Crystal record: Cr2FeCoO6 (R3)

The starting structure is that of TiFeO3 (R-3), with Ti replaced by Cr and half of the Fe replaced by Co in one ordered arrangement.

The geometry is from PBEsol (our DFT code, 420 eV cutoff) under symmetry constraints. Single-point runs followed with r2SCAN (our DFT code). Values from the machine-learned potential SevenNet-0 follow a separate relaxation.

Computing times, on virtual CPUs of a shared Intel Xeon (Granite Rapids) server
Method | k-points | One run
PBEsol (our DFT code) | 6×6×6 | 2.1 min on 2 CPUs
r2SCAN (our DFT code) | 6×6×6 | 6.9 min on 1 CPU
PBE0 (our DFT code) | 4×4×4 | 9.3 min on 2 CPUs
SevenNet-0 | n/a | under 1 s on 1 CPU
One run is the wall time to compute the 10-atom cell from scratch, at fixed geometry with those k-points, plus any analysis of its bands, orbitals and charges, which differs between methods.

The spins were started parallel, and another order may lie lower.

The crystal is trigonal (R3). Its primitive cell in fractional coordinates:
a, b, c = 5.303, 5.303, 5.303 Å; α, β, γ = 55.01°, 55.01°, 55.01°
O 0.263 0.9411 0.5475
O 0.5475 0.263 0.9411
O 0.9411 0.5475 0.263
O 0.7461 0.0604 0.436
O 0.0604 0.436 0.7461
O 0.436 0.7461 0.0604
Cr 0.3477 0.3477 0.3477
Cr 0.6532 0.6532 0.6532
Fe 0.853 0.853 0.853
Co 0.1521 0.1521 0.1521

Cr has 6 O at 1.91 to 1.99 Å; Fe has 6 O at 1.96 to 2.09 Å; Co has 6 O at 1.94 to 1.99 Å.

At 0 K, SevenNet-0 finds no imaginary vibration in a supercell of 80 atoms.

Property | Method and value
Band gap (eV) | PBEsol gives 0.00, r2SCAN gives 0.60
Formation energy (eV/atom) | PBEsol gives −1.522
Spin moment per atom (μB) | PBEsol gives 1.05, r2SCAN gives 1.10
Volume per atom (Å³) | PBEsol gives 9.32, SevenNet-0 gives 10.29
Bulk modulus (GPa) | SevenNet-0 gives 139

It has no band gap in PBEsol. Local-orbital PBE in the program CP2K has no result, as it didn't converge within the allowed steps.